Computed properties of Rb3CrF6 (I4/mmm)

This crystal was modelled from Rb3FeF6 (I4/mmm) by replacing Fe by Mn, then replacing Mn by Cr.

GPAW relaxed the cell in PBEsol, with GPAW's PBE PAW data sets, plane waves to 600 eV, Gaussian smearing of 0.02 eV. A copy was also relaxed with local-orbital PBE+U (SIESTA; U = 4 eV on Cr 3d, U = 4 eV on Mn 3d) and the machine-learned potential MACE-MPA-0.

Computing times, on virtual CPUs of a shared server
Method | k-points | One run
PBEsol (GPAW) | 6×6×6 | 2.4 min on 6 CPUs
PBE+U (SIESTA) | 6×6×6 | not given
MACE-MPA-0 | n/a | under 1 s on 1 CPU
One run is the wall time to compute the 10-atom cell from scratch, at fixed geometry with those k-points, plus any analysis of its bands, orbitals and charges, which differs between methods.

A machine-learned potential finds that this structure, once disturbed, distorts and gains at least 70 meV per atom. The spins were started parallel, and another order may lie lower.

Property | PBEsol | PBE+U | MACE-MPA-0
Band gap (eV) | 1.92 | 3.74 | n/a
Formation energy (eV/atom) | −2.708 | n/a | n/a
Spin moment per atom (μB) | 0.30 | 0.30 | n/a
Volume per atom (Å³) | 19.13 | 19.80 | 21.26
Harmonic-mean electron mass (m_e) | 1.198 | n/a | n/a

In PBEsol the valence edge is mainly Cr d; the conduction edge is mainly Cr d. In VASP, PBEsol gives a harmonic-mean electron mass of 1.331 m_e.

At 0 K, MACE-MPA-0 finds it unstable, with imaginary vibration at the zone centre (down to 102i cm⁻¹).

The crystal is tetragonal (I4/mmm). Its primitive cell in POSCAR format:
Rb3CrF6
1.0
-3.2017 3.2017 4.6655
3.2017 -3.2017 4.6655
3.2017 3.2017 -4.6655
F Cr Rb
6 1 3
Direct
0 0.2957 0.2957
0 0.7043 0.7043
0.2957 0 0.2957
0.7043 0 0.7043
0.2107 0.2107 0
0.7893 0.7893 0
0 0 0
0.75 0.25 0.5
0.25 0.75 0.5
0.5 0.5 0

Cr has 6 F at 1.89 to 1.97 Å.